Relaxed structures: BaPbRu2O6

In BaPbRu2O6, every Pb atom was replaced by Ca or Sn. Each began in the structure of BaPbRu2O6, and the atoms and the lattice relaxed within its symmetry.

BaCaRu2O6 (P4/mmm), held on the lattice of BaPbRu2O6, spin-polarized, relaxed in PBE (VASP):
{"group": "P4/mmm", "cell": {"a": 4.024, "c": 7.993}, "sites": [["Ba", "1c", 0.5, 0.5, 0], ["Ca", "1d", 0.5, 0.5, 0.5], ["O", "1a", 0, 0, 0], ["O", "1b", 0, 0, 0.5], ["O", "4i", 0, 0.5, 0.267], ["Ru", "2g", 0, 0, 0.2557]]}
